Relaxed structures: SnGe5Se5Te

In SnGe5Se5Te at 3 GPa, every Ge atom was replaced by Cd, Hg or Pb. Each began in the structure of SnGe5Se5Te, and the atoms and the lattice relaxed at 3 GPa within its symmetry.

SnCd5Se5Te (P2/m), at 3 GPa, relaxed in r2SCAN (VASP):
{"group": "P2/m", "cell": {"a": 7.015, "b": 4.068, "c": 9.888, "beta": 90.06}, "sites": [["Cd", "1g", 0.5, 0, 0.5], ["Cd", "2m", 0.1587, 0, 0.8318], ["Cd", "2n", 0.3241, 0.5, 0.1714], ["Se", "1b", 0, 0.5, 0], ["Se", "2m", 0.1669, 0, 0.3291], ["Se", "2n", 0.3414, 0.5, 0.6649], ["Sn", "1f", 0, 0.5, 0.5], ["Te", "1d", 0.5, 0, 0]]}

SnCd5Se5Te (P2/m), at 3 GPa, relaxed in PBEsol (VASP):
{"group": "P2/m", "cell": {"a": 6.942, "b": 4.029, "c": 9.776, "beta": 90.03}, "sites": [["Cd", "1g", 0.5, 0, 0.5], ["Cd", "2m", 0.1586, 0, 0.8313], ["Cd", "2n", 0.3239, 0.5, 0.1709], ["Se", "1b", 0, 0.5, 0], ["Se", "2m", 0.1681, 0, 0.3299], ["Se", "2n", 0.3407, 0.5, 0.6655], ["Sn", "1f", 0, 0.5, 0.5], ["Te", "1d", 0.5, 0, 0]]}

SnHg5Se5Te (P2/m), at 3 GPa, relaxed in r2SCAN (VASP):
{"group": "P2/m", "cell": {"a": 7.079, "b": 4.082, "c": 9.917, "beta": 90.15}, "sites": [["Hg", "1g", 0.5, 0, 0.5], ["Hg", "2m", 0.1611, 0, 0.8341], ["Hg", "2n", 0.3242, 0.5, 0.17], ["Se", "1b", 0, 0.5, 0], ["Se", "2m", 0.1544, 0, 0.3363], ["Se", "2n", 0.3325, 0.5, 0.6572], ["Sn", "1f", 0, 0.5, 0.5], ["Te", "1d", 0.5, 0, 0]]}

SnHg5Se5Te (P2/m), at 3 GPa, relaxed in PBEsol (VASP):
{"group": "P2/m", "cell": {"a": 7.003, "b": 4.02, "c": 9.841, "beta": 90.01}, "sites": [["Hg", "1g", 0.5, 0, 0.5], ["Hg", "2m", 0.161, 0, 0.1678], ["Hg", "2n", 0.3237, 0.5, 0.8291], ["Se", "1b", 0, 0.5, 0], ["Se", "2m", 0.1594, 0, 0.6654], ["Se", "2n", 0.3345, 0.5, 0.3397], ["Sn", "1f", 0, 0.5, 0.5], ["Te", "1d", 0.5, 0, 0]]}

SnPb5Se5Te (P2/m), at 3 GPa, relaxed in r2SCAN (VASP):
{"group": "P2/m", "cell": {"a": 7.471, "b": 4.315, "c": 10.575, "beta": 90.03}, "sites": [["Pb", "1g", 0.5, 0, 0.5], ["Pb", "2m", 0.1574, 0, 0.1713], ["Pb", "2n", 0.3247, 0.5, 0.8206], ["Se", "1b", 0, 0.5, 0], ["Se", "2m", 0.1621, 0, 0.6547], ["Se", "2n", 0.3289, 0.5, 0.3355], ["Sn", "1f", 0, 0.5, 0.5], ["Te", "1d", 0.5, 0, 0]]}

SnPb5Se5Te (P2/m), at 3 GPa, relaxed in PBEsol (VASP):
{"group": "P2/m", "cell": {"a": 7.381, "b": 4.263, "c": 10.453, "beta": 90.02}, "sites": [["Pb", "1g", 0.5, 0, 0.5], ["Pb", "2m", 0.1571, 0, 0.1713], ["Pb", "2n", 0.3244, 0.5, 0.8202], ["Se", "1b", 0, 0.5, 0], ["Se", "2m", 0.162, 0, 0.6543], ["Se", "2n", 0.3287, 0.5, 0.3354], ["Sn", "1f", 0, 0.5, 0.5], ["Te", "1d", 0.5, 0, 0]]}
